Relaxed structures: La3IrNi2Zn3

Films of La3IrNi2Zn3 with (10-10) faces were cut to different thicknesses. Each has the bulk's composition, and bare surfaces. Indices refer to the conventional cell of the ordered crystal (P-62m). The in-plane lattice was held at the bulk's, and all atoms relaxed.

La3IrNi2Zn3 (P-62m), relaxed in PBEsol:
{"group": "P-62m", "cell": {"a": 7.125, "c": 3.993}, "sites": [["Ir", "1a", 0, 0, 0], ["La", "3f", 0, 0.5832, 0], ["Ni", "2d", "1/3", "2/3", 0.5], ["Zn", "3g", 0, 0.2365, 0.5]]}

The (10-10) surface of La3IrNi2Zn3 (P-62m), 6.2 Å film, relaxed in r2SCAN:
9
Lattice="4.0162 0 0 0 7.2368 0 0 0 18.1436" pbc="T T F"
La 0 5.094 6.614
Ni 2.008 7.222 7.235
Zn 2.008 2.654 7.705
La 0 0.587 9.072
Ir 0 3.832 9.072
Zn 2.008 5.444 9.072
Zn 2.008 2.654 10.438
Ni 2.008 7.222 10.908
La 0 5.094 11.53

The (10-10) surface of La3IrNi2Zn3 (P-62m), 6.2 Å film, relaxed in PBEsol:
9
Lattice="3.9934 0 0 0 7.1246 0 0 0 18.1436" pbc="T T F"
La 0 5.043 6.634
Ni 1.997 7.104 7.248
Zn 1.997 2.606 7.689
La 0 0.584 9.072
Ir 0 3.746 9.072
Zn 1.997 5.35 9.072
Zn 1.997 2.606 10.455
Ni 1.997 7.104 10.895
La 0 5.043 11.51

The (10-10) surface of La3IrNi2Zn3 (P-62m), 12.3 Å film, relaxed in r2SCAN:
18
Lattice="4.0162 0 0 0 7.2368 0 0 0 24.3136" pbc="T T F"
La 0 5.092 6.569
Ni 2.008 7.185 7.197
Zn 2.008 2.6 7.666
Ir 0 3.75 8.943
La 0 0.56 9
Zn 2.008 5.366 9.035
Zn 2.008 2.763 10.445
Ni 2.008 0.105 11.114
La 0 5.145 11.621
La 0 1.527 12.693
Ni 2.008 3.723 13.199
Zn 2.008 6.381 13.868
Zn 2.008 1.748 15.279
La 0 4.178 15.313
Ir 0 0.132 15.371
Zn 2.008 6.219 16.648
Ni 2.008 3.566 17.116
La 0 1.474 17.744

The (10-10) surface of La3IrNi2Zn3 (P-62m), 12.3 Å film, relaxed in PBEsol:
18
Lattice="3.9934 0 0 0 7.1246 0 0 0 24.3136" pbc="T T F"
La 0 5.064 6.646
Ni 1.997 7.065 7.269
Zn 1.997 2.549 7.68
Ir 0 3.661 8.98
La 0 0.567 9.065
Zn 1.997 5.287 9.1
Zn 1.997 2.733 10.501
Ni 1.997 0.071 11.149
La 0 5.063 11.633
La 0 1.5 12.68
Ni 1.997 3.634 13.164
Zn 1.997 6.295 13.813
Zn 1.997 1.725 15.213
La 0 4.129 15.249
Ir 0 0.099 15.333
Zn 1.997 6.112 16.634
Ni 1.997 3.503 17.044
La 0 1.502 17.668

The (10-10) surface of La3IrNi2Zn3 (P-62m), 18.5 Å film, relaxed in r2SCAN:
27
Lattice="4.0162 0 0 0 7.2368 0 0 0 30.4837" pbc="T T F"
La 0 5.072 6.527
Ni 2.008 7.191 7.153
Zn 2.008 2.598 7.628
La 0 0.559 8.947
Ir 0 3.775 8.894
Zn 2.008 5.382 9.01
Zn 2.008 2.777 10.398
Ni 2.008 0.07 11.055
La 0 5.136 11.592
La 0 1.522 12.636
Ni 2.008 3.617 13.119
Zn 2.008 6.402 13.779
Zn 2.008 1.678 15.242
La 0 4.22 15.242
Ir 0 7.212 15.242
Zn 2.008 6.402 16.705
Ni 2.008 3.617 17.365
La 0 1.522 17.848
La 0 5.136 18.892
Ni 2.008 0.07 19.428
Zn 2.008 2.777 20.086
La 0 0.559 21.537
Zn 2.008 5.382 21.474
Ir 0 3.775 21.59
Zn 2.008 2.598 22.855
Ni 2.008 7.191 23.33
La 0 5.072 23.957

The (10-10) surface of La3IrNi2Zn3 (P-62m), 18.5 Å film, relaxed in PBEsol:
27
Lattice="3.9934 0 0 0 7.1246 0 0 0 30.4837" pbc="T T F"
La 0 5.047 6.647
Ni 1.997 7.071 7.272
Zn 1.997 2.551 7.69
Ir 0 3.687 8.985
La 0 0.568 9.061
Zn 1.997 5.301 9.115
Zn 1.997 2.734 10.498
Ni 1.997 0.051 11.133
La 0 5.05 11.651
La 0 1.493 12.677
Ni 1.997 3.563 13.161
Zn 1.997 6.286 13.779
Zn 1.997 1.681 15.242
La 0 4.154 15.242
Ir 0 7.106 15.242
Zn 1.997 6.286 16.705
Ni 1.997 3.563 17.323
La 0 1.493 17.806
La 0 5.05 18.833
Ni 1.997 0.051 19.351
Zn 1.997 2.734 19.986
La 0 0.568 21.423
Zn 1.997 5.301 21.369
Ir 0 3.687 21.499
Zn 1.997 2.551 22.793
Ni 1.997 7.071 23.212
La 0 5.047 23.837
